Relaxed structures: Mo4GaS8

The amount of W in Mo4GaS8 was varied, by putting it in place of one Mo atom in cells of 52 and 13 atoms. In each cell the atoms and the lattice relaxed.

Mo4GaS8 (F-43m), spin-polarized, relaxed in PBEsol:
{"group": "F-43m", "cell": {"a": 9.665}, "sites": [["Ga", "4c", 0.25, 0.25, 0.25], ["Mo", "16e", 0.1473, 0.1473, 0.6473], ["S", "16e", 0.1137, 0.1137, 0.3863], ["S", "16e", 0.1153, 0.1153, 0.8847]]}

Mo4GaS8 (F-43m), spin-polarized, relaxed in HSE06:
{"group": "F-43m", "cell": {"a": 9.726}, "sites": [["Ga", "4c", 0.25, 0.25, 0.25], ["Mo", "16e", 0.1481, 0.1481, 0.6481], ["S", "16e", 0.1143, 0.1143, 0.3857], ["S", "16e", 0.117, 0.117, 0.883]]}

W substituting for Mo in Mo4GaS8 (F-43m), 6.25% W, spin-polarized, relaxed in PBEsol:
{"group": "R3m", "cell": {"a": 13.675, "c": 16.728}, "sites": [["Ga", "3a", 0, 0, 0.0019], ["Ga", "9b", 0.1669, 0.3337, 0.3353], ["Mo", "9b", 0.0689, 0.1378, 0.536], ["Mo", "9b", 0.1668, 0.3336, 0.7324], ["Mo", "9b", 0.1962, 0.0981, 0.2029], ["Mo", "18c", 0.03, 0.2648, 0.8694], ["S", "3a", 0, 0, 0.1383], ["S", "3a", 0, 0, 0.6358], ["S", "9b", 0.0756, 0.1512, 0.2905], ["S", "9b", 0.0769, 0.1538, 0.7899], ["S", "9b", 0.1667, 0.3333, 0.9701], ["S", "9b", 0.1669, 0.3338, 0.4716], ["S", "9b", 0.1804, 0.0902, 0.4569], ["S", "9b", 0.1816, 0.0908, 0.9564], ["S", "18c", 0.0129, 0.2563, 0.1237], ["S", "18c", 0.015, 0.2577, 0.623], ["W", "3a", 0, 0, 0.4]]}

W substituting for Mo in Mo4GaS8 (F-43m), 6.25% W, spin-polarized, relaxed in r2SCAN (doubtful):
{"group": "R3m", "cell": {"a": 13.839, "c": 16.96}, "sites": [["Ga", "3a", 0, 0, 0.9965], ["Ga", "9b", 0.001, 0.5005, 0.9983], ["Mo", "9b", 0.0006, 0.5003, 0.6014], ["Mo", "9b", 0.0982, 0.1963, 0.7957], ["Mo", "9b", 0.139, 0.0695, 0.466], ["Mo", "18c", 0.1032, 0.4028, 0.7974], ["S", "3a", 0, 0, 0.3697], ["S", "3a", 0, 0, 0.8618], ["S", "9b", 0.0011, 0.5005, 0.3631], ["S", "9b", 0.0033, 0.5017, 0.8634], ["S", "9b", 0.0893, 0.1786, 0.0435], ["S", "9b", 0.0903, 0.1806, 0.5416], ["S", "9b", 0.152, 0.076, 0.7068], ["S", "9b", 0.155, 0.0775, 0.2132], ["S", "18c", 0.0887, 0.4084, 0.0442], ["S", "18c", 0.0887, 0.4134, 0.5415], ["W", "3a", 0, 0, 0.5953]]}

W substituting for Mo in Mo4GaS8 (F-43m), 6.25% W, spin-polarized, relaxed in HSE06 (doubtful):
{"group": "R3m", "cell": {"a": 13.77, "c": 16.881}, "sites": [["Ga", "3a", 0, 0, 0.9965], ["Ga", "9b", 0.0011, 0.5006, 0.9983], ["Mo", "9b", 0.0007, 0.5004, 0.6013], ["Mo", "9b", 0.0982, 0.1964, 0.7958], ["Mo", "9b", 0.1389, 0.0695, 0.466], ["Mo", "18c", 0.1035, 0.403, 0.7973], ["S", "3a", 0, 0, 0.37], ["S", "3a", 0, 0, 0.8611], ["S", "9b", 0.0014, 0.5007, 0.3633], ["S", "9b", 0.0036, 0.5018, 0.8626], ["S", "9b", 0.0898, 0.1795, 0.0436], ["S", "9b", 0.0902, 0.1804, 0.5415], ["S", "9b", 0.1512, 0.0756, 0.7073], ["S", "9b", 0.1553, 0.0777, 0.2132], ["S", "18c", 0.0884, 0.4135, 0.5415], ["S", "18c", 0.089, 0.4078, 0.0445], ["W", "3a", 0, 0, 0.5956]]}

W substituting for Mo in Mo4GaS8 (F-43m), 25% W, spin-polarized, relaxed in PBEsol:
{"group": "R3m", "cell": {"a": 6.843, "c": 16.701}, "sites": [["Ga", "3a", 0, 0, 0.0023], ["Mo", "9b", 0.196, 0.392, 0.2027], ["S", "3a", 0, 0, 0.1386], ["S", "3a", 0, 0, 0.6363], ["S", "9b", 0.1801, 0.3601, 0.4566], ["S", "9b", 0.1818, 0.3637, 0.9567], ["W", "3a", 0, 0, 0.3996]]}

W substituting for Mo in Mo4GaS8 (F-43m), 25% W, spin-polarized, relaxed in r2SCAN (doubtful: the cells may differ in a second way, such as a distortion that only some of them made, so their differences needn't come from the stated change):
{"group": "R3m", "cell": {"a": 6.965, "c": 16.736}, "sites": [["Ga", "3a", 0, 0, 0.0009], ["Mo", "9b", 0.1956, 0.3913, 0.2014], ["S", "3a", 0, 0, 0.1372], ["S", "3a", 0, 0, 0.6324], ["S", "9b", 0.1793, 0.3587, 0.4577], ["S", "9b", 0.1806, 0.3612, 0.9578], ["W", "3a", 0, 0, 0.4034]]}

W substituting for Mo in Mo4GaS8 (F-43m), 25% W, spin-polarized, relaxed in HSE06 (doubtful: the cells may differ in a second way, such as a distortion that only some of them made, so their differences needn't come from the stated change):
{"group": "R3m", "cell": {"a": 6.931, "c": 16.656}, "sites": [["Ga", "3a", 0, 0, 0.001], ["Mo", "9b", 0.1957, 0.3915, 0.2014], ["S", "3a", 0, 0, 0.138], ["S", "3a", 0, 0, 0.6323], ["S", "9b", 0.1793, 0.3585, 0.4579], ["S", "9b", 0.1814, 0.3628, 0.9574], ["W", "3a", 0, 0, 0.4033]]}
